Relaxed structures: K2PdAs2

Films of K2PdAs2 with (100) faces were cut to different thicknesses. Each has the bulk's composition, and bare surfaces. Indices refer to the conventional cell of the ordered crystal (Cmcm). The in-plane lattice was held at the bulk's, and all atoms relaxed.

K2PdAs2 (Cmcm), relaxed in PBE (GPAW):
{"group": "Cmcm", "cell": {"a": 6.547, "b": 14.6, "c": 6.078}, "sites": [["As", "8g", 0.1864, 0.1113, 0.75], ["K", "4c", 0, 0.2057, 0.25], ["K", "4c", 0, 0.4212, 0.75], ["Pd", "4a", 0, 0, 0]]}

The (100) surface of K2PdAs2 (Cmcm), 6.6 Å film, relaxed in PBE (GPAW):
20
Lattice="14.5997 0 0 0 6.0785 0 0 0 18.7312" pbc="T T F"
K 5.071 1.52 7.396
K 12.372 1.52 7.416
K 2.227 4.559 7.416
K 9.529 4.559 7.396
As 8.887 1.52 8.129
As 5.713 4.559 8.129
As 1.589 1.52 8.155
As 13.01 4.559 8.155
Pd 0 0 9.377
Pd 7.3 0 9.354
Pd 0 3.039 9.377
Pd 7.3 3.039 9.354
As 1.587 1.52 10.603
As 8.889 1.52 10.577
As 5.711 4.559 10.577
As 13.012 4.559 10.603
K 5.072 1.52 11.315
K 12.371 1.52 11.335
K 2.229 4.559 11.335
K 9.527 4.559 11.315

The (100) surface of K2PdAs2 (Cmcm), 9.9 Å film, relaxed in PBE (GPAW):
30
Lattice="14.5997 0 0 0 6.0785 0 0 0 22.0249" pbc="T T F"
As 8.767 1.52 6.499
As 5.832 4.559 6.499
K 4.649 1.52 6.993
K 9.95 4.559 6.993
Pd 7.3 0 7.894
Pd 7.3 3.039 7.894
K 12.976 1.52 8.092
K 1.624 4.559 8.092
As 9.045 1.52 8.943
As 5.555 4.559 8.943
As 1.607 1.52 9.771
As 12.992 4.559 9.771
Pd 0 0 11.012
K 6.123 1.52 11.012
K 11.438 1.52 11.012
Pd 0 3.039 11.012
K 3.161 4.559 11.012
K 8.476 4.559 11.012
As 1.607 1.52 12.254
As 12.992 4.559 12.254
As 9.045 1.52 13.082
As 5.555 4.559 13.082
K 12.976 1.52 13.933
K 1.624 4.559 13.933
Pd 7.3 0 14.131
Pd 7.3 3.039 14.131
K 4.649 1.52 15.032
K 9.95 4.559 15.032
As 8.767 1.52 15.526
As 5.832 4.559 15.526

The (100) surface of K2PdAs2 (Cmcm), 13.2 Å film, relaxed in PBE (GPAW):
40
Lattice="14.5997 0 0 0 6.0785 0 0 0 25.3187" pbc="T T F"
As 8.78 1.52 6.763
As 5.82 4.559 6.763
K 4.637 1.52 7.222
K 9.962 4.559 7.222
K 12.731 1.52 8.039
K 1.869 4.559 8.039
Pd 7.3 0 8.107
Pd 7.3 3.039 8.107
As 9.057 1.52 9.203
As 5.542 4.559 9.203
As 1.608 1.52 9.4
As 12.992 4.559 9.4
Pd 0 0 10.661
Pd 0 3.039 10.661
K 6.153 1.52 10.975
K 8.447 4.559 10.975
K 11.551 1.52 11.271
K 3.048 4.559 11.271
As 1.608 1.52 11.857
As 12.992 4.559 11.857
As 8.908 1.52 13.462
As 5.692 4.559 13.462
K 4.252 1.52 14.048
K 10.348 4.559 14.048
K 13.453 1.52 14.343
K 1.147 4.559 14.343
Pd 7.3 0 14.658
Pd 7.3 3.039 14.658
As 8.908 1.52 15.918
As 5.692 4.559 15.918
As 1.758 1.52 16.116
As 12.842 4.559 16.116
Pd 0 0 17.212
Pd 0 3.039 17.212
K 5.431 1.52 17.279
K 9.169 4.559 17.279
K 11.937 1.52 18.097
K 2.662 4.559 18.097
As 1.48 1.52 18.556
As 13.12 4.559 18.556
